Relaxed structures: AgAlS2

Superlattices of AgAlS2 and AgGaS2 were built with (0001) interfaces. Each has n planes of Al and then n of Ga, and n was varied. Each stands free: its atoms and lattice relaxed, so the two kinds of layer share one in-plane lattice. The two pure crystals are given unstrained, in the same structure.

Ag2AlGaS4 (P3m1), 1 + 1 superlattice, relaxed in PBEsol:
{"group": "P3m1", "cell": {"a": 3.52, "c": 13.501}, "sites": [["Ag", "1a", 0, 0, 0.0006], ["Ag", "1a", 0, 0, 0.5019], ["Al", "1b", "1/3", "2/3", 0.7319], ["Ga", "1b", "1/3", "2/3", 0.2318], ["S", "1a", 0, 0, 0.3254], ["S", "1a", 0, 0, 0.823], ["S", "1c", "2/3", "1/3", 0.1229], ["S", "1c", "2/3", "1/3", 0.6275]]}

Ag2AlGaS4 (P3m1), 1 + 1 superlattice, relaxed in r2SCAN:
{"group": "P3m1", "cell": {"a": 3.543, "c": 13.701}, "sites": [["Ag", "1a", 0, 0, 0.5007], ["Ag", "1a", 0, 0, 0.9993], ["Al", "1b", "1/3", "2/3", 0.732], ["Ga", "1b", "1/3", "2/3", 0.2317], ["S", "1a", 0, 0, 0.3242], ["S", "1a", 0, 0, 0.8217], ["S", "1c", "2/3", "1/3", 0.1254], ["S", "1c", "2/3", "1/3", 0.63]]}

Ag2AlGaS4 (P3m1), 2 + 2 superlattice, relaxed in HSE06:
{"group": "P3m1", "cell": {"a": 3.547, "c": 27.43}, "sites": [["Ag", "1a", 0, 0, 0.25], ["Ag", "1a", 0, 0, 0.501], ["Ag", "1a", 0, 0, 0.75], ["Ag", "1a", 0, 0, 0.999], ["Al", "1b", "1/3", "2/3", 0.6165], ["Al", "1b", "1/3", "2/3", 0.8653], ["Ga", "1b", "1/3", "2/3", 0.1153], ["Ga", "1b", "1/3", "2/3", 0.3664], ["S", "1a", 0, 0, 0.1612], ["S", "1a", 0, 0, 0.4123], ["S", "1a", 0, 0, 0.661], ["S", "1a", 0, 0, 0.9099], ["S", "1c", "2/3", "1/3", 0.0627], ["S", "1c", "2/3", "1/3", 0.3138], ["S", "1c", "2/3", "1/3", 0.5659], ["S", "1c", "2/3", "1/3", 0.8148]]}

Ag2AlGaS4 (P3m1), 2 + 2 superlattice, relaxed in PBEsol:
{"group": "P3m1", "cell": {"a": 3.52, "c": 27.002}, "sites": [["Ag", "1a", 0, 0, 0.2507], ["Ag", "1a", 0, 0, 0.5014], ["Ag", "1a", 0, 0, 0.7506], ["Ag", "1a", 0, 0, 0.9998], ["Al", "1b", "1/3", "2/3", 0.6164], ["Al", "1b", "1/3", "2/3", 0.8654], ["Ga", "1b", "1/3", "2/3", 0.1154], ["Ga", "1b", "1/3", "2/3", 0.3664], ["S", "1a", 0, 0, 0.1622], ["S", "1a", 0, 0, 0.4132], ["S", "1a", 0, 0, 0.662], ["S", "1a", 0, 0, 0.911], ["S", "1c", "2/3", "1/3", 0.061], ["S", "1c", "2/3", "1/3", 0.3119], ["S", "1c", "2/3", "1/3", 0.5642], ["S", "1c", "2/3", "1/3", 0.8133]]}

Ag2AlGaS4 (P3m1), 2 + 2 superlattice, relaxed in r2SCAN:
{"group": "P3m1", "cell": {"a": 3.543, "c": 27.398}, "sites": [["Ag", "1a", 0, 0, 0.25], ["Ag", "1a", 0, 0, 0.5008], ["Ag", "1a", 0, 0, 0.75], ["Ag", "1a", 0, 0, 0.9992], ["Al", "1b", "1/3", "2/3", 0.6165], ["Al", "1b", "1/3", "2/3", 0.8655], ["Ga", "1b", "1/3", "2/3", 0.1154], ["Ga", "1b", "1/3", "2/3", 0.3663], ["S", "1a", 0, 0, 0.1616], ["S", "1a", 0, 0, 0.4126], ["S", "1a", 0, 0, 0.6613], ["S", "1a", 0, 0, 0.9104], ["S", "1c", "2/3", "1/3", 0.0622], ["S", "1c", "2/3", "1/3", 0.3132], ["S", "1c", "2/3", "1/3", 0.5655], ["S", "1c", "2/3", "1/3", 0.8145]]}

Ag2AlGaS4 (P3m1), 3 + 3 superlattice, relaxed in HSE06:
{"group": "P3m1", "cell": {"a": 3.547, "c": 41.144}, "sites": [["Ag", "1a", 0, 0, 0.1663], ["Ag", "1a", 0, 0, 0.3337], ["Ag", "1a", 0, 0, 0.5011], ["Ag", "1a", 0, 0, 0.667], ["Ag", "1a", 0, 0, 0.833], ["Ag", "1a", 0, 0, 0.999], ["Al", "1b", "1/3", "2/3", 0.578], ["Al", "1b", "1/3", "2/3", 0.7439], ["Al", "1b", "1/3", "2/3", 0.9099], ["Ga", "1b", "1/3", "2/3", 0.0765], ["Ga", "1b", "1/3", "2/3", 0.2439], ["Ga", "1b", "1/3", "2/3", 0.4113], ["S", "1a", 0, 0, 0.1071], ["S", "1a", 0, 0, 0.2745], ["S", "1a", 0, 0, 0.4419], ["S", "1a", 0, 0, 0.6077], ["S", "1a", 0, 0, 0.7736], ["S", "1a", 0, 0, 0.9396], ["S", "1c", "2/3", "1/3", 0.0414], ["S", "1c", "2/3", "1/3", 0.2088], ["S", "1c", "2/3", "1/3", 0.3762], ["S", "1c", "2/3", "1/3", 0.5443], ["S", "1c", "2/3", "1/3", 0.7102], ["S", "1c", "2/3", "1/3", 0.8761]]}

Ag2AlGaS4 (P3m1), 3 + 3 superlattice, relaxed in PBEsol:
{"group": "P3m1", "cell": {"a": 3.52, "c": 40.507}, "sites": [["Ag", "1a", 0, 0, 0.1668], ["Ag", "1a", 0, 0, 0.3341], ["Ag", "1a", 0, 0, 0.5013], ["Ag", "1a", 0, 0, 0.6674], ["Ag", "1a", 0, 0, 0.8334], ["Ag", "1a", 0, 0, 0.9995], ["Al", "1b", "1/3", "2/3", 0.578], ["Al", "1b", "1/3", "2/3", 0.744], ["Al", "1b", "1/3", "2/3", 0.91], ["Ga", "1b", "1/3", "2/3", 0.0766], ["Ga", "1b", "1/3", "2/3", 0.2439], ["Ga", "1b", "1/3", "2/3", 0.4112], ["S", "1a", 0, 0, 0.1078], ["S", "1a", 0, 0, 0.2751], ["S", "1a", 0, 0, 0.4425], ["S", "1a", 0, 0, 0.6083], ["S", "1a", 0, 0, 0.7743], ["S", "1a", 0, 0, 0.9403], ["S", "1c", "2/3", "1/3", 0.0403], ["S", "1c", "2/3", "1/3", 0.2076], ["S", "1c", "2/3", "1/3", 0.375], ["S", "1c", "2/3", "1/3", 0.5432], ["S", "1c", "2/3", "1/3", 0.7092], ["S", "1c", "2/3", "1/3", 0.8752]]}

Ag2AlGaS4 (P3m1), 3 + 3 superlattice, relaxed in r2SCAN:
{"group": "P3m1", "cell": {"a": 3.543, "c": 41.106}, "sites": [["Ag", "1a", 0, 0, 0.1664], ["Ag", "1a", 0, 0, 0.3337], ["Ag", "1a", 0, 0, 0.5009], ["Ag", "1a", 0, 0, 0.667], ["Ag", "1a", 0, 0, 0.833], ["Ag", "1a", 0, 0, 0.9991], ["Al", "1b", "1/3", "2/3", 0.578], ["Al", "1b", "1/3", "2/3", 0.744], ["Al", "1b", "1/3", "2/3", 0.91], ["Ga", "1b", "1/3", "2/3", 0.0766], ["Ga", "1b", "1/3", "2/3", 0.2439], ["Ga", "1b", "1/3", "2/3", 0.4112], ["S", "1a", 0, 0, 0.1074], ["S", "1a", 0, 0, 0.2747], ["S", "1a", 0, 0, 0.442], ["S", "1a", 0, 0, 0.6079], ["S", "1a", 0, 0, 0.7739], ["S", "1a", 0, 0, 0.9399], ["S", "1c", "2/3", "1/3", 0.0411], ["S", "1c", "2/3", "1/3", 0.2084], ["S", "1c", "2/3", "1/3", 0.3758], ["S", "1c", "2/3", "1/3", 0.544], ["S", "1c", "2/3", "1/3", 0.71], ["S", "1c", "2/3", "1/3", 0.876]]}

AgGaS2 (P3m1), unstable to distortion according to a learned potential, relaxed in HSE06:
{"group": "P3m1", "cell": {"a": 3.576, "c": 6.856}, "sites": [["Ag", "1a", 0, 0, 0.0018], ["Ga", "1b", "1/3", "2/3", 0.464], ["S", "1a", 0, 0, 0.6458], ["S", "1c", "2/3", "1/3", 0.2533]]}

AgGaS2 (P3m1), unstable to distortion according to a learned potential, relaxed in PBEsol:
{"group": "P3m1", "cell": {"a": 3.545, "c": 6.747}, "sites": [["Ag", "1a", 0, 0, 0.0043], ["Ga", "1b", "1/3", "2/3", 0.4645], ["S", "1a", 0, 0, 0.65], ["S", "1c", "2/3", "1/3", 0.2462]]}
